Relaxed structures: Al4PAs3

In Al4PAs3, a fraction x of the As atoms was replaced by Sb. Every composition used one cell of 8 atoms with 3 of these sites, and the atoms and the lattice relaxed.

Al4PSbAs2 (Pm), relaxed in PBEsol (VASP):
{"group": "Pm", "cell": {"a": 5.739, "b": 4.063, "c": 8.135, "beta": 90.02}, "sites": [["Al", "1a", 0.034, 0, 0.7425], ["Al", "1a", 0.9955, 0, 0.2565], ["Al", "1b", 0.4777, 0.5, 0.4858], ["Al", "1b", 0.4942, 0.5, 0.015], ["As", "1a", 0.2489, 0, 0.0085], ["As", "1b", 0.7508, 0.5, 0.2547], ["P", "1a", 0.2502, 0, 0.4904], ["Sb", "1b", 0.7487, 0.5, 0.7466]]}

Al4PSbAs2 (Pm), relaxed in RPBE (GPAW):
{"group": "Pm", "cell": {"a": 5.835, "b": 4.128, "c": 8.266, "beta": 90.02}, "sites": [["Al", "1a", 0.0319, 0, 0.7422], ["Al", "1a", 0.9965, 0, 0.2568], ["Al", "1b", 0.4783, 0.5, 0.4866], ["Al", "1b", 0.4947, 0.5, 0.0142], ["As", "1a", 0.2492, 0, 0.0078], ["As", "1b", 0.7503, 0.5, 0.2546], ["P", "1a", 0.2501, 0, 0.4911], ["Sb", "1b", 0.7491, 0.5, 0.7467]]}

Al4PSbAs2 (Pm), relaxed in r2SCAN (VASP):
{"group": "Pm", "cell": {"a": 5.743, "b": 4.063, "c": 8.138, "beta": 90.02}, "sites": [["Al", "1a", 0.0338, 0, 0.7429], ["Al", "1a", 0.9954, 0, 0.2562], ["Al", "1b", 0.4784, 0.5, 0.4857], ["Al", "1b", 0.4939, 0.5, 0.015], ["As", "1a", 0.2491, 0, 0.0085], ["As", "1b", 0.7504, 0.5, 0.2543], ["P", "1a", 0.25, 0, 0.4905], ["Sb", "1b", 0.7489, 0.5, 0.7469]]}

Al4PSbAs2 (Pm), relaxed in PBE+D3(BJ) (CP2K):
{"group": "Pm", "cell": {"a": 5.73, "b": 4.058, "c": 8.123, "beta": 90.03}, "sites": [["Al", "1a", 0.0333, 0, 0.7422], ["Al", "1a", 0.9957, 0, 0.2566], ["Al", "1b", 0.4777, 0.5, 0.486], ["Al", "1b", 0.4945, 0.5, 0.0149], ["As", "1a", 0.2489, 0, 0.0083], ["As", "1b", 0.7508, 0.5, 0.2548], ["P", "1a", 0.2502, 0, 0.4904], ["Sb", "1b", 0.7488, 0.5, 0.7467]]}

Al4PSb3 (Pmm2), relaxed in PBEsol (VASP):
{"group": "Pmm2", "cell": {"a": 4.234, "b": 8.484, "c": 5.972}, "sites": [["Al", "1c", 0.5, 0, 0.4871], ["Al", "1d", 0.5, 0.5, 0.5394], ["Al", "2g", 0, 0.2719, 0.9855], ["P", "1b", 0, 0.5, 0.7487], ["Sb", "1a", 0, 0, 0.7526], ["Sb", "2h", 0.5, 0.2627, 0.2506]]}

Al4PSb3 (Pmm2), relaxed in PBE+D3(BJ) (CP2K):
{"group": "Pmm2", "cell": {"a": 4.231, "b": 8.478, "c": 5.966}, "sites": [["Al", "1c", 0.5, 0, 0.4871], ["Al", "1d", 0.5, 0.5, 0.5391], ["Al", "2g", 0, 0.2719, 0.9857], ["P", "1b", 0, 0.5, 0.7489], ["Sb", "1a", 0, 0, 0.7524], ["Sb", "2h", 0.5, 0.2625, 0.2506]]}
